Relaxed structures: LiAlO2

A uniaxial stress strained LiAlO2 along [1-100]. Positive strain is tensile. Indices refer to the conventional cell of the ordered crystal (R-3m). On the cubic axes of the simpler crystal in which Li and Al aren't told apart, [1-100] is of the type <211>. The atoms and the rest of the lattice relaxed, so that the only stress is the imposed one.

LiAlO2 (R-3m), +0.8% uniaxial strain along [1-100], relaxed in PBE (Quantum ESPRESSO):
{"group": "C2/m", "cell": {"a": 4.94, "b": 2.824, "c": 5.067, "beta": 109.25}, "sites": [["Al", "2d", 0, 0.5, 0.5], ["Li", "2a", 0, 0, 0], ["O", "4i", 0.239, 0, 0.7152]]}

LiAlO2 (R-3m), +1.6% uniaxial strain along [1-100], relaxed in PBE (Quantum ESPRESSO):
{"group": "C2/m", "cell": {"a": 4.979, "b": 2.818, "c": 5.078, "beta": 109.68}, "sites": [["Al", "2d", 0, 0.5, 0.5], ["Li", "2a", 0, 0, 0], ["O", "4i", 0.2395, 0, 0.715]]}

LiAlO2 (R-3m), +2.4% uniaxial strain along [1-100], relaxed in PBE (Quantum ESPRESSO):
{"group": "C2/m", "cell": {"a": 5.019, "b": 2.813, "c": 5.09, "beta": 110.13}, "sites": [["Al", "2d", 0, 0.5, 0.5], ["Li", "2a", 0, 0, 0], ["O", "4i", 0.2401, 0, 0.7148]]}

LiAlO2 (R-3m), +2.4% uniaxial strain along [1-100], other dimensions held, relaxed in PBE (Quantum ESPRESSO):
{"group": "C2/m", "cell": {"a": 5.019, "b": 2.83, "c": 5.07, "beta": 109.26}, "sites": [["Al", "2d", 0, 0.5, 0.5], ["Li", "2a", 0, 0, 0], ["O", "4i", 0.2373, 0, 0.7142]]}
